Relaxed structures: LiSrCuF6

In LiSrCuF6, one F atom in 18 was replaced by O, Cl or Br. All runs used one cell of 27 atoms, in which the atoms and the lattice relaxed.

O substituting for F in LiSrCuF6 (P312), 1 in 18, spin-polarized, relaxed in HSE06:
27
Lattice="-5.1534 -0.0142 -5.2054 2.5854 4.438 -5.2021 2.6053 -4.5007 -5.2463" pbc="T T T"
F -0.677 -1.626 -11.497
O 1.791 0.084 -11.523
F -1.024 1.329 -11.499
Li -2.537 -4.486 -10.436
Cu 0.031 -3.021 -10.446
Li -0.037 -0.055 -10.424
Cu 2.618 1.406 -10.449
F 0.753 -1.622 -9.413
F 3.517 0.144 -9.367
F 1.07 1.223 -9.36
F -1.496 -3.102 -9.336
F -1.701 0.171 -9.35
F -1.856 2.84 -9.349
Sr 0.103 2.821 -7.894
Sr -2.631 -1.489 -7.841
Sr 2.603 -1.506 -7.834
F 1.606 -3.068 -6.285
F -0.708 -1.672 -6.332
F -3.452 0.196 -6.261
F 1.701 0.203 -6.297
F -1.038 1.36 -6.294
F 1.923 2.876 -6.28
Li 0 -0.038 -5.199
Cu 2.584 1.476 -5.212
F 0.63 -1.558 -4.12
F -1.707 0.186 -4.141
F 1.044 1.387 -4.132

O substituting for F in LiSrCuF6 (P312), 1 in 18, spin-polarized, relaxed in PBEsol:
27
Lattice="-5.1337 -0.0031 -5.1743 2.575 4.4143 -5.1798 2.602 -4.4671 -5.2121" pbc="T T T"
F -0.666 -1.589 -11.459
O 1.771 0.098 -11.447
F -1.001 1.328 -11.447
Li -2.517 -4.445 -10.364
Cu 0.044 -2.988 -10.392
Li -0.029 -0.031 -10.379
Cu 2.596 1.388 -10.401
F 0.776 -1.566 -9.372
F -1.488 -3.073 -9.262
F -1.677 0.17 -9.282
F 3.537 0.169 -9.275
F 1.054 1.226 -9.276
F -1.856 2.859 -9.272
Sr -2.628 -1.476 -7.803
Sr 2.597 -1.491 -7.791
Sr 0.093 2.839 -7.838
F 1.611 -3.066 -6.268
F -0.704 -1.628 -6.308
F 1.683 0.194 -6.282
F -1.017 1.341 -6.288
F 1.912 2.887 -6.254
F -3.454 0.185 -6.238
Li 0.003 -0.036 -5.182
Cu 2.574 1.47 -5.182
F 0.629 -1.543 -4.1
F -1.676 0.192 -4.099
F 1.02 1.366 -4.093

O substituting for F in LiSrCuF6 (P312), 1 in 18, spin-polarized, relaxed in r2SCAN:
27
Lattice="-5.118 -0.0118 -5.2026 2.572 4.402 -5.2055 2.5923 -4.4606 -5.2463" pbc="T T T"
F -0.67 -1.601 -11.51
O 1.785 0.084 -11.536
F -1.006 1.313 -11.504
Cu 2.605 1.39 -10.454
Li -2.507 -4.442 -10.421
Cu 0.037 -2.993 -10.449
Li -0.025 -0.052 -10.447
F 0.758 -1.583 -9.427
F 1.065 1.186 -9.354
F -1.484 -3.081 -9.323
F -1.668 0.165 -9.348
F 3.531 0.159 -9.349
F -1.844 2.835 -9.331
Sr 0.117 2.795 -7.892
Sr -2.619 -1.476 -7.846
Sr 2.585 -1.483 -7.841
F 1.617 -3.038 -6.277
F -0.698 -1.638 -6.335
F -3.444 0.181 -6.258
F 1.67 0.209 -6.309
F -1.023 1.333 -6.308
F 1.917 2.881 -6.272
Li -0.004 -0.033 -5.209
Cu 2.569 1.468 -5.21
F 0.602 -1.539 -4.114
F -1.675 0.188 -4.13
F 1.027 1.36 -4.124

O substituting for F in LiSrCuF6 (P312), 1 in 18, spin-polarized, relaxed in r2SCAN+rVV10:
27
Lattice="-5.0909 -0.0106 -5.1762 2.5594 4.3759 -5.181 2.5815 -4.435 -5.2216" pbc="T T T"
F -0.664 -1.588 -11.463
O 1.776 0.08 -11.494
F -0.998 1.302 -11.453
Li -2.489 -4.414 -10.364
Cu 0.039 -2.976 -10.401
Li -0.022 -0.053 -10.407
Cu 2.595 1.379 -10.406
F 0.758 -1.565 -9.388
F -1.473 -3.066 -9.27
F -1.648 0.162 -9.3
F 3.528 0.164 -9.296
F 1.061 1.16 -9.308
F -1.834 2.825 -9.274
Sr 0.129 2.772 -7.856
Sr -2.607 -1.466 -7.809
Sr 2.569 -1.469 -7.807
F -0.688 -1.621 -6.309
F 1.652 0.214 -6.285
F -1.017 1.316 -6.287
F 1.62 -3.02 -6.246
F -3.433 0.175 -6.227
F 1.91 2.877 -6.237
Li -0.007 -0.034 -5.188
Cu 2.556 1.46 -5.181
F 0.584 -1.525 -4.083
F -1.658 0.191 -4.103
F 1.02 1.344 -4.095

Cl substituting for F in LiSrCuF6 (P312), 1 in 18, spin-polarized, relaxed in HSE06:
27
Lattice="-5.1444 -0.1904 -5.1642 2.7585 4.3564 -5.1853 2.6781 -4.5984 -5.4343" pbc="T T T"
Cl 1.887 -0.016 -12.03
F -0.579 -1.901 -11.65
F -0.905 1.087 -11.464
Li -0.012 -0.421 -10.475
F -1.442 -3.344 -9.602
F 0.799 -1.93 -9.505
F 3.843 -0.026 -9.538
F -1.601 -0.126 -9.367
F 1.402 0.872 -9.442
F -1.651 2.533 -9.302
Sr 2.722 -1.573 -8.048
Sr 0.384 2.353 -7.926
Sr -2.457 -1.812 -7.837
F 1.715 -3.005 -6.394
F 1.788 0.236 -6.423
F -0.589 -1.605 -6.258
F -3.362 -0.017 -6.286
F 2.071 2.861 -6.255
F -0.967 1.229 -6.229
Cu 0.175 -3.06 -5.335
Li -5.078 -0.15 -5.172
Cu -2.546 1.279 -5.185
Cu 2.695 1.419 -5.23
Li 0.048 -0.093 -5.134
F 1.14 1.345 -4.158
F 0.726 -1.693 -4.089
F -1.699 -0.038 -4.128

Cl substituting for F in LiSrCuF6 (P312), 1 in 18, spin-polarized, relaxed in PBEsol:
27
Lattice="-5.1166 -0.2055 -5.1287 2.7546 4.3349 -5.1471 2.6534 -4.5708 -5.4012" pbc="T T T"
Cl 1.876 -0.019 -11.975
F -0.584 -1.877 -11.591
F -0.876 1.057 -11.396
Li 0.001 -0.427 -10.402
F -1.469 -3.329 -9.529
F 3.864 -0.031 -9.459
F 0.785 -1.924 -9.42
F 1.397 0.787 -9.353
F -1.574 -0.134 -9.276
F -1.619 2.538 -9.224
Sr 2.692 -1.531 -8
Sr 0.406 2.312 -7.873
Sr -2.456 -1.816 -7.791
F 1.716 -2.986 -6.371
F 1.751 0.243 -6.395
F -3.36 -0.042 -6.268
F -0.604 -1.59 -6.229
F -0.942 1.207 -6.202
F 2.068 2.879 -6.23
Cu 0.165 -3.06 -5.307
Cu -2.532 1.258 -5.152
Cu 2.683 1.426 -5.187
Li -5.037 -0.163 -5.15
Li 0.054 -0.095 -5.088
F -1.686 -0.072 -4.086
F 1.115 1.35 -4.104
F 0.69 -1.681 -4.036

Cl substituting for F in LiSrCuF6 (P312), 1 in 18, spin-polarized, relaxed in r2SCAN:
27
Lattice="-5.1081 -0.2113 -5.1482 2.7586 4.317 -5.1698 2.6558 -4.5617 -5.4341" pbc="T T T"
Cl 1.899 -0.044 -12.031
F -0.577 -1.884 -11.636
F -0.881 1.051 -11.442
Li 0.015 -0.435 -10.461
F -1.457 -3.334 -9.593
F 0.778 -1.937 -9.473
F 3.887 -0.033 -9.517
F 1.425 0.759 -9.406
F -1.556 -0.135 -9.329
F -1.616 2.518 -9.272
Sr 2.696 -1.528 -8.049
Sr 0.42 2.279 -7.912
Sr -2.437 -1.825 -7.832
F 1.719 -2.962 -6.386
F 1.756 0.242 -6.413
F -3.352 -0.043 -6.291
F -0.598 -1.59 -6.236
F -0.949 1.2 -6.217
F 2.073 2.867 -6.245
Cu 0.178 -3.055 -5.331
Li -5.026 -0.166 -5.173
Cu -2.532 1.247 -5.175
Cu 2.685 1.42 -5.212
Li 0.049 -0.094 -5.109
F 0.679 -1.691 -4.057
F -1.685 -0.073 -4.115
F 1.128 1.334 -4.132

Cl substituting for F in LiSrCuF6 (P312), 1 in 18, spin-polarized, relaxed in r2SCAN+rVV10:
27
Lattice="-5.0787 -0.2103 -5.1134 2.7509 4.2883 -5.1425 2.6479 -4.5306 -5.4051" pbc="T T T"
Cl 1.902 -0.051 -11.979
F -0.56 -1.86 -11.575
F -0.864 1.048 -11.375
Li 0.034 -0.428 -10.4
F -1.452 -3.308 -9.544
F 3.897 -0.029 -9.458
F 0.773 -1.928 -9.407
F 1.432 0.721 -9.353
F -1.517 -0.118 -9.254
F -1.6 2.522 -9.211
Sr 2.687 -1.507 -8.008
Sr 0.43 2.243 -7.874
Sr -2.417 -1.814 -7.792
F 1.721 -2.941 -6.356
F 1.749 0.236 -6.373
F -3.339 -0.045 -6.269
F -0.589 -1.574 -6.205
F -0.936 1.19 -6.18
F 2.061 2.857 -6.212
Cu 0.183 -3.039 -5.304
Cu 2.679 1.418 -5.177
Li -4.996 -0.162 -5.15
Li 0.053 -0.094 -5.071
Cu -2.519 1.236 -5.146
F -1.677 -0.083 -4.087
F 1.127 1.321 -4.097
F 0.661 -1.679 -4.02

Br substituting for F in LiSrCuF6 (P312), 1 in 18, spin-polarized, relaxed in HSE06:
27
Lattice="-5.1294 -0.2437 -5.1702 2.7896 4.332 -5.1839 2.7094 -4.6812 -5.5246" pbc="T T T"
Br 1.945 -0.158 -12.215
F -0.53 -2.011 -11.748
F -0.844 1.01 -11.482
Li -2.345 -4.857 -10.693
Li -0.003 -0.566 -10.518
F -1.406 -3.427 -9.722
F 0.861 -2.078 -9.606
F 3.951 -0.119 -9.605
F 1.484 0.671 -9.498
F -1.554 -0.234 -9.417
F -1.562 2.42 -9.305
Sr 2.774 -1.664 -8.158
Sr 0.529 2.166 -7.966
Sr -2.48 -1.826 -7.858
F 1.744 -3.017 -6.457
F 1.83 0.239 -6.486
F -0.599 -1.68 -6.269
F -3.374 -0.04 -6.317
F -0.949 1.162 -6.258
F 2.119 2.851 -6.25
Cu 0.224 -3.124 -5.373
Cu -2.535 1.235 -5.205
Cu 2.738 1.394 -5.247
Li 0.029 -0.16 -5.132
F -1.712 -0.11 -4.166
F 1.181 1.308 -4.176
F 0.685 -1.721 -4.055

Br substituting for F in LiSrCuF6 (P312), 1 in 18, spin-polarized, relaxed in PBEsol:
27
Lattice="-5.0995 -0.2498 -5.1354 2.7756 4.3194 -5.1456 2.6754 -4.6457 -5.4765" pbc="T T T"
Br 1.917 -0.131 -12.15
F -0.544 -1.971 -11.675
F -0.811 0.992 -11.407
Li -2.336 -4.838 -10.622
Li 0 -0.553 -10.437
F -1.443 -3.388 -9.631
F 0.838 -2.054 -9.509
F 3.947 -0.104 -9.51
F 1.466 0.609 -9.399
F -1.527 -0.213 -9.308
F -1.547 2.458 -9.235
Sr 2.733 -1.615 -8.096
Sr 0.521 2.149 -7.916
Sr -2.474 -1.821 -7.812
F 1.738 -2.988 -6.412
F 1.793 0.234 -6.446
F -3.373 -0.058 -6.296
F -0.615 -1.653 -6.226
F -0.927 1.147 -6.233
F 2.092 2.869 -6.229
Cu 0.204 -3.114 -5.331
Cu -2.523 1.223 -5.173
Cu 2.716 1.407 -5.203
Li 0.044 -0.142 -5.087
F -1.701 -0.134 -4.12
F 1.138 1.314 -4.118
F 0.643 -1.721 -3.998

Br substituting for F in LiSrCuF6 (P312), 1 in 18, spin-polarized, relaxed in r2SCAN:
27
Lattice="-5.094 -0.2493 -5.1559 2.779 4.3029 -5.1721 2.684 -4.6372 -5.5097" pbc="T T T"
Br 1.946 -0.16 -12.2
F -0.535 -1.972 -11.724
F -0.822 1.003 -11.454
Li -2.321 -4.826 -10.675
Li 0.02 -0.552 -10.499
F -1.425 -3.387 -9.701
F 0.839 -2.064 -9.568
F 3.971 -0.101 -9.567
F 1.491 0.592 -9.453
F -1.505 -0.208 -9.366
F -1.552 2.445 -9.284
Sr 2.742 -1.616 -8.144
Sr 0.535 2.132 -7.964
Sr -2.452 -1.831 -7.861
F 1.805 0.226 -6.462
F 1.743 -2.96 -6.422
F -3.369 -0.053 -6.324
F -0.936 1.144 -6.258
F -0.608 -1.652 -6.237
F 2.097 2.853 -6.244
Cu 0.217 -3.107 -5.354
Cu -2.523 1.219 -5.202
Cu 2.721 1.4 -5.229
Li 0.038 -0.144 -5.118
F -1.7 -0.13 -4.159
F 1.157 1.295 -4.152
F 0.631 -1.729 -4.018

Br substituting for F in LiSrCuF6 (P312), 1 in 18, spin-polarized, relaxed in r2SCAN+rVV10:
27
Lattice="-5.0632 -0.2414 -5.1237 2.7609 4.2809 -5.1441 2.6702 -4.6068 -5.4722" pbc="T T T"
Br 1.937 -0.156 -12.145
F -0.526 -1.939 -11.657
F -0.81 1.014 -11.382
Li -2.306 -4.786 -10.613
Li 0.034 -0.534 -10.432
Cu -2.357 1.159 -10.313
F -1.427 -3.347 -9.645
F 0.828 -2.048 -9.498
F 3.961 -0.088 -9.495
F 1.478 0.562 -9.401
F -1.47 -0.18 -9.287
F -1.547 2.461 -9.219
Sr 2.724 -1.596 -8.093
Sr 0.542 2.114 -7.929
Sr -2.435 -1.815 -7.825
F 1.741 -2.942 -6.381
F 1.798 0.216 -6.414
F -3.358 -0.046 -6.303
F -0.603 -1.635 -6.204
F -0.925 1.141 -6.227
F 2.073 2.846 -6.204
Cu 0.216 -3.091 -5.321
Cu -2.512 1.217 -5.178
Li 0.038 -0.138 -5.083
F -1.694 -0.13 -4.137
F 1.147 1.279 -4.113
F 0.594 -1.721 -3.968
